Relaxed structures: Ca2AuSb

In Ca2AuSb, every Sb atom was replaced by P or As. Each began in the structure of Ca2AuSb, and the atoms and the lattice relaxed within its symmetry.

Ca2AuSb (Fm-3m), relaxed in r2SCAN (our DFT code):
{"group": "Fm-3m", "cell": {"a": 7.49}, "sites": [["Au", "4a", 0, 0, 0], ["Ca", "8c", 0.25, 0.25, 0.25], ["Sb", "4b", 0, 0, 0.5]]}

Ca2AuSb (Fm-3m), relaxed in PBEsol (Quantum ESPRESSO):
{"group": "Fm-3m", "cell": {"a": 7.392}, "sites": [["Au", "4a", 0, 0, 0], ["Ca", "8c", 0.25, 0.25, 0.25], ["Sb", "4b", 0, 0, 0.5]]}

Ca2AuSb (Fm-3m), relaxed in LDA (GPAW):
{"group": "Fm-3m", "cell": {"a": 7.297}, "sites": [["Au", "4a", 0, 0, 0], ["Ca", "8c", 0.25, 0.25, 0.25], ["Sb", "4b", 0, 0, 0.5]]}

Ca2AuSb (Fm-3m), relaxed in vdW-DF3-opt2 (Quantum ESPRESSO):
{"group": "Fm-3m", "cell": {"a": 7.432}, "sites": [["Au", "4a", 0, 0, 0], ["Ca", "8c", 0.25, 0.25, 0.25], ["Sb", "4b", 0, 0, 0.5]]}

Ca2AuSb (Fm-3m), relaxed in rSCAN (GPAW):
{"group": "Fm-3m", "cell": {"a": 7.498}, "sites": [["Au", "4a", 0, 0, 0], ["Ca", "8c", 0.25, 0.25, 0.25], ["Sb", "4b", 0, 0, 0.5]]}

Ca2AuP (Fm-3m), relaxed in PBEsol (Quantum ESPRESSO):
{"group": "Fm-3m", "cell": {"a": 7.042}, "sites": [["Au", "4a", 0, 0, 0], ["Ca", "8c", 0.25, 0.25, 0.25], ["P", "4b", 0, 0, 0.5]]}

Ca2AuP (Fm-3m), relaxed in LDA (GPAW):
{"group": "Fm-3m", "cell": {"a": 6.964}, "sites": [["Au", "4a", 0, 0, 0], ["Ca", "8c", 0.25, 0.25, 0.25], ["P", "4b", 0, 0, 0.5]]}

Ca2AuP (Fm-3m), relaxed in vdW-DF3-opt2 (Quantum ESPRESSO):
{"group": "Fm-3m", "cell": {"a": 7.08}, "sites": [["Au", "4a", 0, 0, 0], ["Ca", "8c", 0.25, 0.25, 0.25], ["P", "4b", 0, 0, 0.5]]}

Ca2AuP (Fm-3m), relaxed in rSCAN (GPAW):
{"group": "Fm-3m", "cell": {"a": 7.13}, "sites": [["Au", "4a", 0, 0, 0], ["Ca", "8c", 0.25, 0.25, 0.25], ["P", "4b", 0, 0, 0.5]]}

Ca2AuAs (Fm-3m), relaxed in r2SCAN (our DFT code):
{"group": "Fm-3m", "cell": {"a": 7.223}, "sites": [["As", "4b", 0, 0, 0.5], ["Au", "4a", 0, 0, 0], ["Ca", "8c", 0.25, 0.25, 0.25]]}

Ca2AuAs (Fm-3m), relaxed in LDA (GPAW):
{"group": "Fm-3m", "cell": {"a": 7.058}, "sites": [["As", "4b", 0, 0, 0.5], ["Au", "4a", 0, 0, 0], ["Ca", "8c", 0.25, 0.25, 0.25]]}

Ca2AuAs (Fm-3m), relaxed in vdW-DF3-opt2 (Quantum ESPRESSO):
{"group": "Fm-3m", "cell": {"a": 7.183}, "sites": [["As", "4b", 0, 0, 0.5], ["Au", "4a", 0, 0, 0], ["Ca", "8c", 0.25, 0.25, 0.25]]}

Ca2AuAs (Fm-3m), relaxed in rSCAN (GPAW):
{"group": "Fm-3m", "cell": {"a": 7.232}, "sites": [["As", "4b", 0, 0, 0.5], ["Au", "4a", 0, 0, 0], ["Ca", "8c", 0.25, 0.25, 0.25]]}

Ca2AuAs (Fm-3m), held on the lattice of Ca2AuSb, relaxed in r2SCAN (our DFT code):
{"group": "Fm-3m", "cell": {"a": 7.49}, "sites": [["As", "4b", 0, 0, 0.5], ["Au", "4a", 0, 0, 0], ["Ca", "8c", 0.25, 0.25, 0.25]]}

Ca2AuAs (Fm-3m), held on the lattice of Ca2AuSb, relaxed in PBEsol (Quantum ESPRESSO):
{"group": "Fm-3m", "cell": {"a": 7.392}, "sites": [["As", "4b", 0, 0, 0.5], ["Au", "4a", 0, 0, 0], ["Ca", "8c", 0.25, 0.25, 0.25]]}

Ca2AuAs (Fm-3m), held on the lattice of Ca2AuSb, relaxed in LDA (GPAW):
{"group": "Fm-3m", "cell": {"a": 7.297}, "sites": [["As", "4b", 0, 0, 0.5], ["Au", "4a", 0, 0, 0], ["Ca", "8c", 0.25, 0.25, 0.25]]}

Ca2AuAs (Fm-3m), held on the lattice of Ca2AuSb, relaxed in vdW-DF3-opt2 (Quantum ESPRESSO):
{"group": "Fm-3m", "cell": {"a": 7.432}, "sites": [["As", "4b", 0, 0, 0.5], ["Au", "4a", 0, 0, 0], ["Ca", "8c", 0.25, 0.25, 0.25]]}

Ca2AuAs (Fm-3m), held on the lattice of Ca2AuSb, relaxed in rSCAN (GPAW):
{"group": "Fm-3m", "cell": {"a": 7.498}, "sites": [["As", "4b", 0, 0, 0.5], ["Au", "4a", 0, 0, 0], ["Ca", "8c", 0.25, 0.25, 0.25]]}
